Relaxed structures: Ge3N4

One point defect at a time was put into Ge3N4: N vacancy (site 1 of 2); Ge vacancy; Ge interstitial. The perfect cell has 28 atoms. Its lattice was held, and the atoms relaxed.

A neutral Ge interstitial in Ge3N4 (P63/m), 28-atom cell, spin-polarized, relaxed in PBEsol (VASP):
{"group": "P3", "cell": {"a": 8.051, "c": 6.165}, "sites": [["Ge", "1a", 0, 0, 0.7475], ["Ge", "3d", 0.167, 0.7576, 0.879], ["Ge", "3d", 0.1679, 0.7608, 0.3758], ["Ge", "3d", 0.4071, 0.1679, 0.1206], ["Ge", "3d", 0.4094, 0.167, 0.6174], ["N", "1b", "1/3", "2/3", 0.3794], ["N", "1b", "1/3", "2/3", 0.8808], ["N", "1c", "2/3", "1/3", 0.1169], ["N", "1c", "2/3", "1/3", 0.6156], ["N", "3d", 0.0229, 0.6893, 0.1271], ["N", "3d", 0.0231, 0.688, 0.6279], ["N", "3d", 0.3339, 0.0229, 0.3693], ["N", "3d", 0.3353, 0.0231, 0.8686]]}
